Trigonal Er2EuMn9 from first principles

The starting structure is that of ErFe3 (R-3m), with the Er on one of its sites replaced by Eu, and Fe replaced by Mn.

Method
VASP relaxed the atoms and the lattice in PBE+U, with PBE PAW potentials (Mn_pv, Eu, Er_3), a 520 eV cutoff, Gaussian smearing of 0.1 eV, U = 6 eV on Eu f and 6×6×6 k-points along the computed cell's own vectors. The spins are collinear and spin–orbit coupling is left out, so no moment has an orbital part. An atom's moment is the part within a sphere round it, so the atoms' moments needn't add up to the cell's. In a test, such moments on V to Ni lay typically 0.2 to 0.4 μB from measured ordered moments. In a test, a search of spin orders like the one below ended with antiparallel spins for three in four known antiferromagnets, and with parallel ones for seven in eight ferromagnets.

Computing times, on virtual CPUs of a shared Intel Xeon server
Method | k-points | Work | Runs | Total CPU time
PBE+U (VASP) | 6×6×6 | 1 cell of 12 atoms, relaxed | 7 | 73 h
A total includes any relaxation, mostly from another method's geometry, and further runs for band edges, spin states, other properties or references, whose cells and meshes can differ.

The 4f electrons of Er are frozen in the core, as in Er³⁺, so no computed moment includes theirs. By Hund's rules the free ion has 9 μB, from spin and orbit together, and a crystal's field can lower that. The PBE+U formation energy is against the pure elements, each relaxed by the same method, and has no fitted corrections. In a test on known compounds, such values lay typically 0.05 eV per atom from measured enthalpies, and over 0.18 in one case of ten.

Structure
The crystal is trigonal, R-3m (No. 166, hexagonal axes), with a = 5.337 Å, c = 23.403 Å. These and the sites are of the conventional cell, and the computed one has 12 atoms.

Element | Site | Position | Spin moment in PBE+U, without the 4f electrons of Er (μB)
Mn | 18h | 0.0027, 0.5013, 0.0832 | −2.24
Mn | 6c | 0, 0, 0.3316 | 2.61
Mn | 3b | 0, 0, 1/2 | 1.92
Eu | 3a | 0, 0, 0 | 6.67
Er | 6c | 0, 0, 0.1425 | 0.28

Results
Net spin moment of the 12-atom cell, without the 4f electrons of Er: PBE+U gives 1.06 μB
Formation energy: PBE+U gives 0.169 eV/atom
Volume: PBE+U gives 16.04 Å³ per atom

In PBE+U the state given has antiparallel spins that don't cancel, and no gap or one of under 0.1 eV. Its spins started with sizes of 4 μB on Mn and 7 μB on Eu. The crystal was first relaxed from a start with the spin of Eu opposed to those of the 3d metals, and one other pattern of signs was then tried at that geometry. The first state is the one given. The other had antiparallel spins that don't cancel, with a net moment of 12.80 μB for this cell, and lay 7 meV per atom of Eu or Mn above it. So small a difference leaves the true order open. The relaxation kept the symmetry of the atoms and their starting spins. Any distortions of under 0.02 Å were then averaged out.

As the formation energy is positive, the crystal is unstable against its elements in this method.